Relaxed structures from a DFT study of Pt on Mo's site in MoS2 (P63/mmc)

They can include metastable forms and reference structures, such as a clean host or a free molecule. Learned potentials proposed many of the starting structures, and made any amorphous part.

A periodic cell (Mo37PtS76, charge -1, atomic moments summing to 0.9 μB), relaxed in r2SCAN+rVV10:
114
Lattice="-11.1062 -8.2442 0 1.5866 -13.7404 0 -3.1732 -5.4962 12.4361" pbc="T T T"
S -0.178 -12.872 1.448
S -9.325 -7.408 1.43
S -1.651 -15.607 1.529
S -3.236 -12.828 1.53
S -11.117 -10.089 1.528
S -7.88 -10.125 1.526
S -6.285 -7.338 1.534
S -6.393 -18.286 1.604
S -7.965 -15.589 1.608
S -4.793 -15.575 1.565
S -9.531 -12.828 1.564
S -6.365 -12.835 1.558
S -4.744 -10.075 1.562
S -1.577 -10.025 1.597
S -3.16 -7.312 1.57
S 0.002 -7.336 1.607
S -4.784 -4.578 1.567
S -1.599 -4.573 1.556
S -9.538 -18.452 1.796
Pt -9.502 -20.736 2.88
Mo -6.235 -20.14 3.094
Mo -4.773 -17.392 3.133
Mo -3.201 -14.657 3.107
Mo -0.09 -14.672 3.057
Mo -6.363 -14.641 3.129
Mo -11.119 -11.894 3.102
Mo -7.936 -11.911 3.114
Mo -4.781 -11.916 3.115
Mo -1.714 -11.865 3.096
Mo -9.441 -9.192 3.054
Mo -6.332 -9.169 3.106
Mo -3.18 -9.138 3.134
Mo -4.748 -6.412 3.123
Mo -1.592 -6.379 3.13
Mo -3.194 -3.66 3.113
Mo -7.948 -17.361 3.232
Mo -9.533 -14.629 3.151
Mo -0.036 -9.114 3.225
S -0.018 -12.757 4.539
S -7.898 -21.043 4.556
S -11.116 -10.034 4.613
S -6.339 -18.33 4.699
S -3.18 -18.314 4.679
S -4.772 -15.562 4.68
S -1.607 -15.562 4.662
S -11.133 -15.5 4.721
S -7.933 -15.503 4.721
S -9.54 -12.783 4.679
S -6.361 -12.814 4.681
S -3.212 -12.832 4.681
S -7.925 -10.076 4.662
S -4.769 -10.079 4.673
S -1.63 -10.072 4.704
S -6.316 -7.344 4.681
S -3.171 -7.306 4.689
S -1.595 -4.543 4.673
S -9.536 -18.126 4.845
S -11.107 -22.898 7.772
S -9.52 -20.151 7.772
S -6.347 -20.152 7.771
S -11.108 -17.404 7.772
S -7.931 -17.403 7.771
S -4.757 -17.402 7.776
S -1.585 -17.404 7.778
S -12.693 -14.655 7.776
S -9.518 -14.656 7.773
S -6.342 -14.655 7.776
S -3.17 -14.656 7.777
S -11.106 -11.907 7.774
S -7.931 -11.908 7.773
S -4.757 -11.909 7.777
S -1.585 -11.91 7.775
S -9.52 -9.158 7.769
S -6.345 -9.161 7.772
S -3.172 -9.16 7.774
S -4.759 -6.41 7.775
Mo -9.519 -23.813 9.327
Mo -11.105 -21.068 9.332
Mo -7.934 -21.067 9.328
Mo -12.692 -18.321 9.331
Mo -9.519 -18.319 9.326
Mo -6.347 -18.319 9.329
Mo -3.172 -18.32 9.334
Mo -11.105 -15.573 9.328
Mo -7.931 -15.572 9.329
Mo -4.757 -15.57 9.332
Mo -1.584 -15.572 9.333
Mo -12.691 -12.824 9.333
Mo -9.518 -12.823 9.328
Mo -6.344 -12.823 9.331
Mo -3.17 -12.825 9.334
Mo -7.934 -10.075 9.327
Mo -4.759 -10.076 9.33
Mo -6.347 -7.328 9.327
Mo -3.173 -7.329 9.33
S -11.105 -22.901 10.889
S -7.933 -22.899 10.884
S -12.69 -20.153 10.889
S -9.518 -20.151 10.886
S -6.347 -20.152 10.883
S -11.105 -17.405 10.884
S -7.933 -17.403 10.884
S -4.762 -17.402 10.885
S -1.585 -17.405 10.892
S -12.691 -14.66 10.885
S -9.518 -14.656 10.883
S -6.346 -14.655 10.888
S -3.169 -14.657 10.892
S -11.101 -11.904 10.883
S -7.932 -11.905 10.885
S -4.758 -11.908 10.888
S -6.347 -9.16 10.884
S -3.173 -9.161 10.886
S -4.761 -6.415 10.885

A periodic cell (Mo37PtS76, charge +1, atomic moments summing to 0.9 μB), relaxed in r2SCAN+rVV10:
114
Lattice="-11.1062 -8.2442 0 1.5866 -13.7404 0 -3.1732 -5.4962 12.4361" pbc="T T T"
S -9.306 -7.468 1.402
S -1.611 -15.601 1.534
S -0.093 -12.867 1.467
S -3.19 -12.841 1.537
S -7.862 -10.153 1.524
S -11.101 -10.116 1.522
S -6.404 -18.323 1.604
S -7.943 -15.601 1.607
S -4.764 -15.602 1.562
S -6.334 -12.854 1.556
S -9.513 -12.849 1.555
S -4.731 -10.089 1.556
S -1.564 -10.046 1.602
S -6.293 -7.349 1.551
S -3.164 -7.329 1.566
S 0.008 -7.34 1.6
S -4.775 -4.582 1.564
S -1.592 -4.586 1.553
S -9.538 -18.392 1.748
Pt -9.404 -20.609 2.866
Mo -6.305 -20.199 3.093
Mo -4.774 -17.421 3.132
Mo -6.331 -14.665 3.123
Mo -3.17 -14.671 3.108
Mo -0.027 -14.673 3.065
Mo -9.518 -14.642 3.146
Mo -11.102 -11.918 3.098
Mo -7.918 -11.938 3.11
Mo -4.752 -11.923 3.113
Mo -1.648 -11.891 3.102
Mo -9.439 -9.225 3.051
Mo -6.322 -9.19 3.106
Mo -3.172 -9.153 3.134
Mo -4.748 -6.411 3.119
Mo -1.594 -6.395 3.126
Mo -3.176 -3.663 3.111
Mo -7.975 -17.373 3.235
Mo -0.017 -9.102 3.234
S -7.88 -21.116 4.591
S 0.052 -12.75 4.55
S -11.094 -10.068 4.619
S -6.359 -18.361 4.701
S -3.172 -18.323 4.679
S -4.749 -15.589 4.679
S -1.57 -15.565 4.66
S -11.132 -15.489 4.719
S -7.911 -15.51 4.715
S -9.522 -12.805 4.68
S -6.332 -12.836 4.674
S -3.174 -12.846 4.674
S -7.909 -10.111 4.661
S -4.756 -10.095 4.677
S -1.613 -10.084 4.711
S -6.322 -7.352 4.662
S -3.174 -7.318 4.686
S -1.588 -4.561 4.67
S -9.541 -18.071 4.875
S -11.106 -22.896 7.771
S -6.346 -20.152 7.772
S -9.518 -20.149 7.774
S -11.107 -17.402 7.776
S -7.928 -17.4 7.776
S -4.757 -17.402 7.776
S -1.583 -17.403 7.776
S -12.691 -14.654 7.775
S -9.516 -14.656 7.775
S -6.342 -14.654 7.777
S -3.169 -14.655 7.775
S -11.105 -11.906 7.772
S -7.929 -11.907 7.773
S -4.756 -11.909 7.774
S -1.583 -11.909 7.774
S -9.518 -9.156 7.771
S -6.345 -9.159 7.771
S -3.171 -9.16 7.774
S -4.759 -6.41 7.774
Mo -9.519 -23.814 9.325
Mo -11.104 -21.067 9.331
Mo -7.933 -21.067 9.33
Mo -12.692 -18.321 9.331
Mo -9.518 -18.318 9.328
Mo -6.345 -18.32 9.33
Mo -3.17 -18.32 9.331
Mo -11.104 -15.573 9.329
Mo -7.929 -15.571 9.332
Mo -4.756 -15.57 9.331
Mo -1.583 -15.571 9.33
Mo -12.69 -12.824 9.33
Mo -9.517 -12.822 9.327
Mo -6.344 -12.823 9.331
Mo -3.171 -12.824 9.331
Mo -7.933 -10.075 9.327
Mo -4.759 -10.077 9.328
Mo -6.346 -7.329 9.327
Mo -3.173 -7.329 9.328
S -11.104 -22.899 10.886
S -7.933 -22.9 10.883
S -12.69 -20.152 10.887
S -6.345 -20.152 10.883
S -9.518 -20.15 10.886
S -11.104 -17.404 10.884
S -7.93 -17.403 10.886
S -4.758 -17.402 10.884
S -1.582 -17.403 10.887
S -12.691 -14.66 10.881
S -9.517 -14.653 10.883
S -6.342 -14.653 10.888
S -3.168 -14.655 10.888
S -11.1 -11.903 10.88
S -7.931 -11.905 10.884
S -4.756 -11.906 10.886
S -6.346 -9.16 10.882
S -3.173 -9.16 10.883
S -4.759 -6.414 10.882

A periodic cell (Mo37PtS76), relaxed in r2SCAN+rVV10:
114
Lattice="-11.1062 -8.2442 0 1.5866 -13.7404 0 -3.1732 -5.4962 12.4361" pbc="T T T"
S -9.526 -18.115 1.426
S -9.366 -7.428 1.436
S -6.318 -18.305 1.526
S -7.915 -15.495 1.526
S -7.913 -10.101 1.543
S -6.277 -7.352 1.528
S -0.014 -7.291 1.548
S -4.75 -15.565 1.558
S -1.583 -15.558 1.609
S -9.539 -12.804 1.56
S -6.341 -12.817 1.558
S -3.152 -12.828 1.606
S -11.149 -10.068 1.599
S -4.745 -10.091 1.563
S -1.588 -10.117 1.601
S -3.16 -7.345 1.566
S -4.753 -4.584 1.553
S -1.6 -4.576 1.568
S 0.115 -12.761 1.803
Pt -9.032 -19.853 2.88
Mo -6.277 -20.198 3.057
Mo -4.757 -17.404 3.1
Mo -7.934 -17.316 3.056
Mo -3.195 -14.668 3.15
Mo -9.517 -14.635 3.107
Mo -6.341 -14.644 3.112
Mo -11.126 -11.91 3.134
Mo -7.933 -11.909 3.114
Mo -4.774 -11.911 3.128
Mo -9.507 -9.239 3.101
Mo -6.332 -9.166 3.108
Mo -3.176 -9.172 3.133
Mo -0.049 -9.104 3.102
Mo -4.748 -6.418 3.111
Mo -1.587 -6.406 3.123
Mo -3.189 -3.682 3.128
Mo -0.038 -14.673 3.231
Mo -1.616 -11.939 3.233
S -7.943 -21.088 4.566
S -9.532 -18.296 4.575
S -6.361 -18.332 4.616
S -3.193 -18.333 4.673
S -11.101 -15.551 4.674
S -7.93 -15.555 4.662
S -4.785 -15.594 4.681
S -1.643 -15.631 4.718
S -9.523 -12.823 4.676
S -6.36 -12.825 4.678
S -3.246 -12.846 4.719
S -11.091 -10.092 4.705
S -7.918 -10.084 4.672
S -4.766 -10.08 4.683
S -1.58 -10.057 4.705
S -6.335 -7.335 4.663
S -3.174 -7.33 4.68
S -1.601 -4.588 4.689
S -0.188 -12.937 4.851
S -11.106 -22.902 7.774
S -9.519 -20.151 7.771
S -6.345 -20.152 7.772
S -11.104 -17.404 7.773
S -7.931 -17.404 7.771
S -4.757 -17.405 7.774
S -1.584 -17.404 7.779
S -12.692 -14.655 7.776
S -9.518 -14.657 7.773
S -6.344 -14.656 7.774
S -3.17 -14.655 7.775
S -11.106 -11.909 7.775
S -7.931 -11.907 7.774
S -4.76 -11.906 7.775
S -1.589 -11.904 7.773
S -9.517 -9.157 7.771
S -6.345 -9.157 7.775
S -3.174 -9.159 7.776
S -4.759 -6.41 7.776
Mo -9.517 -23.815 9.328
Mo -11.107 -21.068 9.325
Mo -7.932 -21.067 9.328
Mo -12.693 -18.32 9.331
Mo -9.518 -18.321 9.328
Mo -6.344 -18.321 9.329
Mo -3.171 -18.32 9.333
Mo -11.105 -15.573 9.329
Mo -7.931 -15.574 9.329
Mo -4.759 -15.574 9.329
Mo -1.585 -15.572 9.333
Mo -12.691 -12.825 9.334
Mo -9.517 -12.824 9.328
Mo -6.346 -12.825 9.33
Mo -3.173 -12.823 9.33
Mo -7.931 -10.075 9.329
Mo -4.76 -10.075 9.332
Mo -6.346 -7.327 9.331
Mo -3.174 -7.328 9.331
S -11.1 -22.896 10.883
S -7.93 -22.898 10.883
S -12.692 -20.151 10.884
S -9.519 -20.151 10.882
S -6.345 -20.15 10.887
S -11.104 -17.404 10.884
S -7.931 -17.405 10.885
S -4.757 -17.405 10.889
S -1.584 -17.403 10.892
S -12.692 -14.66 10.883
S -9.517 -14.656 10.883
S -6.345 -14.657 10.885
S -3.176 -14.654 10.883
S -11.1 -11.905 10.884
S -7.93 -11.907 10.884
S -4.76 -11.907 10.886
S -6.346 -9.158 10.887
S -3.173 -9.159 10.888
S -4.759 -6.409 10.89

A periodic cell (Mo37PtS76), relaxed in r2SCAN+rVV10:
114
Lattice="-11.1062 -8.2442 0 1.5866 -13.7404 0 -3.1732 -5.4962 12.4361" pbc="T T T"
S -0.182 -12.958 1.433
S -9.376 -7.446 1.448
S -1.657 -15.672 1.521
S -3.219 -12.874 1.539
S -11.116 -10.15 1.526
S -7.891 -10.163 1.524
S -6.321 -7.379 1.541
S -1.599 -4.633 1.547
S -6.382 -18.341 1.59
S -7.952 -15.625 1.595
S -4.791 -15.623 1.555
S -9.526 -12.878 1.553
S -6.356 -12.874 1.552
S -4.744 -10.114 1.556
S -1.564 -10.097 1.589
S -3.172 -7.369 1.561
S 0.001 -7.378 1.593
S -4.789 -4.634 1.558
S -9.527 -18.463 1.764
Pt -9.545 -20.775 2.908
Mo -6.277 -20.173 3.101
Mo -4.777 -17.441 3.126
Mo -9.528 -14.675 3.139
Mo -6.352 -14.684 3.12
Mo -3.2 -14.712 3.102
Mo -0.092 -14.745 3.056
Mo -11.117 -11.956 3.095
Mo -7.937 -11.956 3.107
Mo -4.773 -11.951 3.108
Mo -1.669 -11.934 3.094
Mo -9.454 -9.24 3.061
Mo -6.341 -9.214 3.103
Mo -3.171 -9.19 3.126
Mo -4.763 -6.462 3.115
Mo -1.601 -6.439 3.12
Mo -3.195 -3.723 3.104
Mo -7.944 -17.408 3.213
Mo 0.002 -9.159 3.211
S -7.923 -21.1 4.574
S -0.051 -12.878 4.583
S -11.118 -10.105 4.615
S -6.337 -18.372 4.699
S -3.185 -18.369 4.672
S -4.771 -15.611 4.676
S -1.617 -15.635 4.657
S -11.132 -15.546 4.707
S -7.924 -15.546 4.709
S -6.354 -12.855 4.672
S -3.2 -12.879 4.664
S -9.535 -12.837 4.674
S -7.928 -10.127 4.661
S -4.763 -10.119 4.668
S -1.605 -10.132 4.693
S -6.339 -7.387 4.671
S -3.18 -7.362 4.681
S -1.597 -4.605 4.666
S -9.528 -18.165 4.82
S -11.106 -22.899 7.772
S -9.519 -20.15 7.771
S -6.346 -20.152 7.77
S -11.106 -17.403 7.772
S -7.929 -17.4 7.771
S -4.756 -17.401 7.774
S -1.584 -17.404 7.776
S -12.691 -14.654 7.774
S -9.517 -14.655 7.772
S -6.341 -14.654 7.775
S -3.168 -14.655 7.776
S -11.105 -11.906 7.772
S -7.929 -11.907 7.772
S -4.755 -11.909 7.774
S -1.584 -11.909 7.774
S -9.519 -9.157 7.769
S -6.344 -9.16 7.77
S -3.17 -9.161 7.772
S -4.758 -6.41 7.772
Mo -9.519 -23.814 9.326
Mo -11.104 -21.068 9.33
Mo -7.933 -21.067 9.326
Mo -12.69 -18.321 9.329
Mo -9.517 -18.318 9.325
Mo -6.345 -18.319 9.326
Mo -3.171 -18.321 9.331
Mo -11.104 -15.573 9.327
Mo -7.929 -15.571 9.328
Mo -4.755 -15.57 9.33
Mo -1.583 -15.572 9.331
Mo -12.69 -12.824 9.33
Mo -9.517 -12.823 9.326
Mo -6.343 -12.823 9.329
Mo -3.169 -12.825 9.332
Mo -7.932 -10.075 9.325
Mo -4.758 -10.077 9.327
Mo -6.346 -7.329 9.325
Mo -3.172 -7.329 9.326
S -11.103 -22.9 10.887
S -7.932 -22.899 10.882
S -12.689 -20.152 10.887
S -6.345 -20.151 10.88
S -9.517 -20.15 10.883
S -11.103 -17.404 10.882
S -7.931 -17.403 10.882
S -4.761 -17.401 10.882
S -1.584 -17.405 10.889
S -12.69 -14.659 10.882
S -9.517 -14.655 10.882
S -6.343 -14.654 10.885
S -3.168 -14.656 10.89
S -11.101 -11.904 10.881
S -7.931 -11.905 10.883
S -4.757 -11.907 10.886
S -6.346 -9.161 10.881
S -3.171 -9.16 10.883
S -4.759 -6.417 10.881

A periodic cell (Mo37PtS76, charge -2), relaxed in r2SCAN+rVV10:
114
Lattice="-11.1062 -8.2442 0 1.5866 -13.7404 0 -3.1732 -5.4962 12.4361" pbc="T T T"
S -9.527 -18.284 1.543
S -1.631 -15.593 1.544
S -6.369 -12.834 1.547
S -3.237 -12.84 1.525
S -7.894 -10.1 1.541
S -6.281 -7.345 1.528
S -3.149 -7.322 1.549
S -7.808 -21.07 1.558
S -6.345 -18.301 1.56
S -7.945 -15.569 1.559
S -4.78 -15.575 1.552
S -9.53 -12.811 1.55
S -0.118 -12.819 1.561
S -11.106 -10.059 1.568
S -4.75 -10.088 1.557
S -1.589 -10.058 1.562
S 0.003 -7.316 1.556
S -4.759 -4.588 1.556
S -1.583 -4.567 1.552
Pt -9.512 -20.791 3.104
Mo -6.199 -20.126 3.109
Mo -7.915 -17.393 3.112
Mo -4.76 -17.397 3.109
Mo -3.202 -14.658 3.109
Mo -0.096 -14.674 3.107
Mo -9.523 -14.636 3.11
Mo -6.365 -14.649 3.11
Mo -11.108 -11.897 3.109
Mo -7.935 -11.914 3.109
Mo -4.786 -11.931 3.109
Mo -1.734 -11.884 3.108
Mo -9.42 -9.181 3.108
Mo -6.322 -9.169 3.109
Mo -3.168 -9.147 3.109
Mo -0.024 -9.135 3.112
Mo -4.731 -6.427 3.11
Mo -1.573 -6.393 3.11
Mo -3.179 -3.667 3.109
S -11.107 -10.058 4.648
S -7.812 -21.067 4.655
S -9.527 -18.278 4.684
S -6.343 -18.302 4.66
S -3.171 -18.328 4.663
S -11.104 -15.558 4.665
S -7.944 -15.568 4.662
S -4.779 -15.574 4.666
S -1.63 -15.592 4.673
S -9.531 -12.81 4.669
S -6.369 -12.834 4.671
S -3.236 -12.841 4.692
S -0.115 -12.816 4.651
S -7.895 -10.099 4.677
S -4.75 -10.088 4.661
S -1.591 -10.059 4.658
S -6.282 -7.345 4.691
S -3.149 -7.322 4.67
S -1.583 -4.566 4.666
S -11.107 -22.9 7.771
S -9.52 -20.153 7.766
S -6.345 -20.151 7.768
S -11.105 -17.404 7.763
S -7.934 -17.405 7.762
S -4.757 -17.402 7.772
S -1.585 -17.403 7.775
S -12.693 -14.654 7.771
S -9.519 -14.655 7.766
S -6.343 -14.656 7.771
S -3.17 -14.655 7.774
S -11.107 -11.907 7.772
S -7.932 -11.908 7.771
S -4.758 -11.908 7.773
S -1.587 -11.909 7.772
S -9.52 -9.16 7.769
S -6.345 -9.159 7.771
S -3.172 -9.159 7.77
S -4.758 -6.41 7.773
Mo -9.521 -23.816 9.328
Mo -11.105 -21.07 9.328
Mo -7.933 -21.068 9.324
Mo -12.691 -18.32 9.326
Mo -9.52 -18.32 9.321
Mo -6.347 -18.319 9.325
Mo -3.172 -18.32 9.331
Mo -11.105 -15.574 9.323
Mo -7.933 -15.574 9.322
Mo -4.758 -15.571 9.328
Mo -1.586 -15.571 9.333
Mo -12.692 -12.825 9.33
Mo -9.519 -12.824 9.327
Mo -6.346 -12.824 9.328
Mo -3.173 -12.826 9.331
Mo -7.933 -10.076 9.327
Mo -4.759 -10.076 9.328
Mo -6.346 -7.327 9.327
Mo -3.173 -7.327 9.329
S -11.106 -22.9 10.89
S -7.933 -22.898 10.883
S -12.691 -20.151 10.886
S -9.518 -20.151 10.881
S -6.347 -20.151 10.881
S -11.104 -17.404 10.88
S -7.934 -17.404 10.879
S -4.761 -17.403 10.885
S -1.585 -17.404 10.89
S -12.69 -14.657 10.884
S -9.518 -14.658 10.88
S -6.347 -14.656 10.884
S -3.171 -14.656 10.892
S -11.104 -11.907 10.885
S -7.932 -11.907 10.883
S -4.759 -11.908 10.886
S -6.346 -9.159 10.884
S -3.171 -9.159 10.884
S -4.76 -6.411 10.887

A periodic cell (Mo17PtS36, charge +1, atomic moments summing to 0.7 μB), relaxed in r2SCAN+rVV10:
54
Lattice="9.5196 0 0 4.7598 8.2442 0 0 0 12.4361" pbc="T T T"
S 7.83 0.849 1.492
S 4.696 0.89 1.538
S 6.292 3.649 1.542
S 4.722 6.38 1.535
S 7.897 6.41 1.497
S 11.026 6.382 1.529
S 1.547 0.822 1.609
S 3.1 3.636 1.574
S 9.419 3.703 1.607
Mo 3.157 1.776 3.128
Mo 6.262 1.821 3.075
Mo 4.705 4.558 3.102
Mo 11.04 4.619 3.13
Mo 7.801 4.662 3.113
Mo 6.338 7.182 3.12
Mo 9.461 7.307 3.108
Mo 12.631 7.269 3.052
Pt 9.865 2.046 3.244
S 8.004 0.967 4.476
S 1.656 0.79 4.723
S 4.751 0.894 4.667
S 6.288 3.637 4.657
S 3.128 3.651 4.663
S 9.439 3.815 4.725
S 4.687 6.391 4.655
S 7.911 6.405 4.738
S 11.078 6.446 4.665
S 3.178 1.824 7.789
S 6.35 1.822 7.787
S 9.523 1.824 7.788
S 4.761 4.571 7.791
S 7.933 4.572 7.793
S 11.111 4.574 7.79
S 6.348 7.317 7.794
S 9.525 7.32 7.792
S 12.695 7.32 7.79
Mo 1.595 0.913 9.341
Mo 4.77 0.913 9.342
Mo 7.94 0.912 9.341
Mo 3.18 3.659 9.342
Mo 6.353 3.658 9.343
Mo 9.528 3.66 9.34
Mo 4.766 6.409 9.344
Mo 7.941 6.409 9.345
Mo 11.116 6.41 9.345
S 3.176 1.822 10.894
S 6.352 1.82 10.894
S 9.523 1.824 10.891
S 4.76 4.569 10.893
S 7.936 4.57 10.892
S 11.109 4.57 10.894
S 6.348 7.32 10.893
S 9.525 7.321 10.895
S 12.694 7.325 10.896

A periodic cell (Mo17PtS36, charge +1, atomic moments summing to 0.9 μB), relaxed in r2SCAN+rVV10:
54
Lattice="9.5196 0 0 4.7598 8.2442 0 0 0 12.4361" pbc="T T T"
S 7.717 0.746 1.338
S 4.672 0.884 1.526
S 6.335 3.633 1.522
S 11.017 6.334 1.512
S 4.747 6.364 1.502
S 7.904 6.394 1.511
S 1.491 0.859 1.648
S 3.117 3.624 1.572
S 9.45 3.655 1.635
Mo 6.302 1.77 3.014
Mo 12.627 7.279 2.969
Mo 3.164 1.778 3.138
Mo 4.732 4.544 3.08
Mo 7.867 4.634 3.119
Mo 11.065 4.607 3.146
Mo 6.346 7.208 3.11
Mo 9.477 7.304 3.091
Pt 9.881 2.071 3.339
S 8.01 0.937 4.446
S 4.791 0.894 4.639
S 6.325 3.599 4.622
S 4.692 6.393 4.611
S 11.117 6.466 4.637
S 3.171 3.654 4.67
S 7.917 6.406 4.709
S 1.676 0.793 4.76
S 9.48 3.842 4.786
S 3.183 1.824 7.783
S 6.354 1.821 7.78
S 9.526 1.823 7.777
S 4.767 4.572 7.782
S 7.937 4.574 7.786
S 11.116 4.575 7.782
S 6.353 7.317 7.787
S 9.527 7.321 7.785
S 12.7 7.321 7.781
Mo 1.597 0.913 9.333
Mo 4.771 0.912 9.336
Mo 7.943 0.911 9.335
Mo 3.184 3.659 9.336
Mo 6.357 3.658 9.334
Mo 9.531 3.66 9.331
Mo 4.77 6.408 9.337
Mo 7.944 6.408 9.339
Mo 11.118 6.409 9.336
S 3.177 1.823 10.889
S 6.353 1.824 10.885
S 9.527 1.826 10.885
S 4.765 4.571 10.886
S 7.941 4.57 10.887
S 11.111 4.571 10.886
S 6.353 7.324 10.889
S 9.528 7.32 10.889
S 12.698 7.321 10.886

A periodic cell (Mo17PtS36), relaxed in HSE06:
54
Lattice="9.5196 0 0 4.7598 8.2442 0 0 0 12.4361" pbc="T T T"
S 1.845 0.746 1.399
S 7.86 0.942 1.511
S 4.807 0.905 1.551
S 3.08 3.67 1.619
S 6.296 3.727 1.603
S 8.007 6.324 1.574
S 4.742 6.401 1.565
S 11.093 6.376 1.594
S 9.464 3.569 1.776
Pt 9.695 1.349 2.868
Mo 3.194 1.775 3.078
Mo 6.279 1.92 3.101
Mo 4.7 4.594 3.124
Mo 6.444 7.281 3.054
Mo 9.544 7.321 3.123
Mo 12.66 7.361 3.079
Mo 7.842 4.606 3.214
Mo 11.023 4.62 3.213
S 8.032 1.089 4.499
S 1.68 0.846 4.586
S 4.777 0.918 4.645
S 4.756 6.464 4.605
S 3.118 3.633 4.658
S 6.25 3.695 4.694
S 7.937 6.458 4.688
S 11.143 6.491 4.67
S 9.471 3.899 4.824
S 3.17 1.84 7.788
S 6.346 1.842 7.787
S 9.519 1.841 7.789
S 4.754 4.593 7.786
S 7.927 4.59 7.788
S 11.104 4.592 7.785
S 6.343 7.338 7.79
S 9.52 7.338 7.787
S 12.691 7.342 7.787
Mo 1.589 0.928 9.325
Mo 4.763 0.929 9.321
Mo 7.936 0.931 9.324
Mo 3.172 3.679 9.32
Mo 6.345 3.679 9.321
Mo 9.521 3.678 9.319
Mo 4.759 6.425 9.321
Mo 7.935 6.423 9.32
Mo 11.108 6.425 9.321
S 3.175 1.845 10.853
S 6.343 1.844 10.854
S 9.519 1.844 10.858
S 4.754 4.59 10.855
S 7.932 4.587 10.854
S 11.101 4.589 10.856
S 6.344 7.331 10.852
S 9.518 7.336 10.854
S 12.689 7.338 10.856

A periodic cell (Mo17PtS36, charge -1, net moment 1 μB), relaxed in HSE06:
54
Lattice="9.5196 0 0 4.7598 8.2442 0 0 0 12.4361" pbc="T T T"
S 1.807 0.808 1.441
S 4.785 0.891 1.524
S 7.781 0.895 1.483
S 3.129 3.693 1.617
S 6.338 3.728 1.61
S 7.999 6.335 1.581
S 4.76 6.418 1.568
S 11.07 6.356 1.591
S 9.498 3.521 1.805
Pt 9.577 1.269 2.874
Mo 3.258 1.824 3.081
Mo 6.244 1.894 3.092
Mo 4.736 4.613 3.123
Mo 6.446 7.305 3.063
Mo 9.531 7.322 3.126
Mo 12.627 7.336 3.075
Mo 7.881 4.611 3.219
Mo 11.074 4.618 3.21
S 7.954 1.034 4.511
S 1.646 0.929 4.552
S 4.763 6.478 4.606
S 4.771 0.909 4.674
S 3.17 3.656 4.658
S 6.285 3.693 4.682
S 7.935 6.468 4.69
S 11.125 6.474 4.678
S 9.493 3.861 4.827
S 3.172 1.843 7.786
S 6.348 1.844 7.785
S 9.52 1.842 7.785
S 4.758 4.595 7.783
S 7.931 4.591 7.783
S 11.106 4.592 7.782
S 6.344 7.341 7.786
S 9.521 7.34 7.784
S 12.693 7.343 7.785
Mo 1.59 0.93 9.323
Mo 4.764 0.93 9.319
Mo 7.937 0.932 9.323
Mo 3.175 3.68 9.319
Mo 6.348 3.681 9.32
Mo 9.523 3.679 9.316
Mo 4.762 6.427 9.32
Mo 7.936 6.424 9.318
Mo 11.11 6.425 9.319
S 3.176 1.846 10.853
S 6.345 1.847 10.854
S 9.52 1.845 10.858
S 4.758 4.592 10.855
S 7.935 4.589 10.854
S 11.103 4.59 10.855
S 6.348 7.335 10.853
S 9.52 7.336 10.852
S 12.691 7.338 10.855

A periodic cell (Mo17PtS36, charge -2), relaxed in HSE06:
54
Lattice="9.5196 0 0 4.7598 8.2442 0 0 0 12.4361" pbc="T T T"
S 1.785 0.843 1.46
S 4.765 0.888 1.5
S 7.74 0.866 1.46
S 3.157 3.708 1.602
S 6.351 3.725 1.6
S 7.994 6.335 1.579
S 11.053 6.337 1.579
S 4.769 6.423 1.562
S 9.509 3.477 1.825
Pt 9.52 1.222 2.869
Mo 3.288 1.864 3.078
Mo 6.222 1.883 3.078
Mo 4.75 4.617 3.114
Mo 6.446 7.312 3.062
Mo 9.522 7.322 3.118
Mo 12.604 7.312 3.063
Mo 7.894 4.606 3.208
Mo 11.119 4.607 3.197
S 1.618 0.981 4.517
S 7.911 1.002 4.508
S 4.764 6.48 4.599
S 4.765 0.906 4.682
S 3.198 3.675 4.656
S 6.299 3.686 4.666
S 7.936 6.463 4.679
S 11.112 6.455 4.673
S 9.504 3.82 4.818
S 3.174 1.843 7.771
S 6.349 1.844 7.771
S 9.52 1.842 7.769
S 4.76 4.597 7.767
S 7.934 4.591 7.764
S 11.107 4.59 7.764
S 6.345 7.342 7.771
S 9.522 7.34 7.767
S 12.694 7.343 7.77
Mo 1.591 0.931 9.309
Mo 4.765 0.931 9.307
Mo 7.938 0.932 9.309
Mo 3.176 3.681 9.305
Mo 6.351 3.681 9.305
Mo 9.524 3.679 9.301
Mo 4.764 6.428 9.306
Mo 7.938 6.424 9.303
Mo 11.111 6.424 9.304
S 3.177 1.847 10.841
S 6.346 1.847 10.842
S 9.522 1.845 10.845
S 4.76 4.593 10.842
S 7.936 4.589 10.841
S 11.104 4.589 10.841
S 6.35 7.336 10.841
S 9.521 7.335 10.839
S 12.691 7.337 10.842

A periodic cell (Mo17PtS36, charge +1, net moment 1 μB), relaxed in HSE06:
54
Lattice="9.5196 0 0 4.7598 8.2442 0 0 0 12.4361" pbc="T T T"
S 1.799 0.764 1.407
S 4.778 0.897 1.543
S 7.829 0.893 1.471
S 4.749 6.378 1.543
S 3.098 3.67 1.609
S 6.336 3.704 1.602
S 7.993 6.34 1.562
S 11.079 6.369 1.582
S 9.482 3.596 1.748
Pt 9.632 1.386 2.842
Mo 6.41 7.281 3.046
Mo 3.182 1.787 3.075
Mo 6.286 1.866 3.083
Mo 4.72 4.58 3.114
Mo 9.53 7.326 3.116
Mo 12.664 7.337 3.061
Mo 7.89 4.63 3.216
Mo 11.043 4.621 3.21
S 7.991 1.029 4.512
S 1.634 0.876 4.566
S 4.763 0.915 4.635
S 4.755 6.443 4.603
S 3.136 3.638 4.662
S 6.29 3.668 4.678
S 7.924 6.479 4.686
S 11.141 6.496 4.662
S 9.488 3.935 4.831
S 3.174 1.84 7.781
S 6.35 1.841 7.781
S 9.523 1.841 7.784
S 4.76 4.592 7.78
S 7.931 4.59 7.782
S 11.109 4.592 7.78
S 6.347 7.339 7.783
S 9.523 7.338 7.781
S 12.695 7.341 7.781
Mo 1.593 0.929 9.318
Mo 4.766 0.929 9.313
Mo 7.94 0.93 9.317
Mo 3.178 3.678 9.313
Mo 6.351 3.678 9.314
Mo 9.525 3.679 9.312
Mo 4.765 6.426 9.314
Mo 7.939 6.424 9.313
Mo 11.113 6.426 9.314
S 3.179 1.844 10.845
S 6.346 1.844 10.846
S 9.523 1.844 10.85
S 4.759 4.589 10.847
S 7.935 4.588 10.847
S 11.106 4.59 10.847
S 6.349 7.332 10.846
S 9.522 7.336 10.847
S 12.694 7.337 10.848
